Relaxed structures: ZrCuGa

In ZrCuGa, every Cu atom was replaced by Zn or Ag. Each began in the structure of ZrCuGa, and the atoms and the lattice relaxed within its symmetry.

ZrCuGa (F-43m), relaxed in PBEsol (our DFT code):
{"group": "F-43m", "cell": {"a": 5.914}, "sites": [["Cu", "4c", 0.25, 0.25, 0.25], ["Ga", "4b", 0, 0, 0.5], ["Zr", "4a", 0, 0, 0]]}

ZrCuGa (F-43m), relaxed in rMS-RPBEl (VASP):
{"group": "F-43m", "cell": {"a": 5.962}, "sites": [["Cu", "4c", 0.25, 0.25, 0.25], ["Ga", "4b", 0, 0, 0.5], ["Zr", "4a", 0, 0, 0]]}

ZrCuGa (F-43m), relaxed in vdW-DF-cx (SIESTA):
{"group": "F-43m", "cell": {"a": 5.933}, "sites": [["Cu", "4c", 0.25, 0.25, 0.25], ["Ga", "4b", 0, 0, 0.5], ["Zr", "4a", 0, 0, 0]]}

ZrZnGa (F-43m), relaxed in r2SCAN (our DFT code):
{"group": "F-43m", "cell": {"a": 6.073}, "sites": [["Ga", "4b", 0, 0, 0.5], ["Zn", "4c", 0.25, 0.25, 0.25], ["Zr", "4a", 0, 0, 0]]}

ZrZnGa (F-43m), relaxed in rMS-RPBEl (VASP):
{"group": "F-43m", "cell": {"a": 6.086}, "sites": [["Ga", "4b", 0, 0, 0.5], ["Zn", "4c", 0.25, 0.25, 0.25], ["Zr", "4a", 0, 0, 0]]}

ZrZnGa (F-43m), relaxed in vdW-DF-cx (SIESTA):
{"group": "F-43m", "cell": {"a": 6.045}, "sites": [["Ga", "4b", 0, 0, 0.5], ["Zn", "4c", 0.25, 0.25, 0.25], ["Zr", "4a", 0, 0, 0]]}

ZrAgGa (F-43m), relaxed in r2SCAN (our DFT code):
{"group": "F-43m", "cell": {"a": 6.253}, "sites": [["Ag", "4c", 0.25, 0.25, 0.25], ["Ga", "4b", 0, 0, 0.5], ["Zr", "4a", 0, 0, 0]]}

ZrAgGa (F-43m), relaxed in rMS-RPBEl (VASP):
{"group": "F-43m", "cell": {"a": 6.258}, "sites": [["Ag", "4c", 0.25, 0.25, 0.25], ["Ga", "4b", 0, 0, 0.5], ["Zr", "4a", 0, 0, 0]]}

ZrAgGa (F-43m), relaxed in vdW-DF-cx (SIESTA):
{"group": "F-43m", "cell": {"a": 6.228}, "sites": [["Ag", "4c", 0.25, 0.25, 0.25], ["Ga", "4b", 0, 0, 0.5], ["Zr", "4a", 0, 0, 0]]}

ZrZnGa (F-43m), held on the lattice of ZrCuGa, relaxed in PBEsol (our DFT code):
{"group": "F-43m", "cell": {"a": 5.914}, "sites": [["Ga", "4b", 0, 0, 0.5], ["Zn", "4c", 0.25, 0.25, 0.25], ["Zr", "4a", 0, 0, 0]]}

ZrZnGa (F-43m), held on the lattice of ZrCuGa, relaxed in r2SCAN (our DFT code):
{"group": "F-43m", "cell": {"a": 5.956}, "sites": [["Ga", "4b", 0, 0, 0.5], ["Zn", "4c", 0.25, 0.25, 0.25], ["Zr", "4a", 0, 0, 0]]}

ZrZnGa (F-43m), held on the lattice of ZrCuGa, relaxed in rMS-RPBEl (VASP):
{"group": "F-43m", "cell": {"a": 5.962}, "sites": [["Ga", "4b", 0, 0, 0.5], ["Zn", "4c", 0.25, 0.25, 0.25], ["Zr", "4a", 0, 0, 0]]}

ZrZnGa (F-43m), held on the lattice of ZrCuGa, relaxed in vdW-DF-cx (SIESTA):
{"group": "F-43m", "cell": {"a": 5.933}, "sites": [["Ga", "4b", 0, 0, 0.5], ["Zn", "4c", 0.25, 0.25, 0.25], ["Zr", "4a", 0, 0, 0]]}
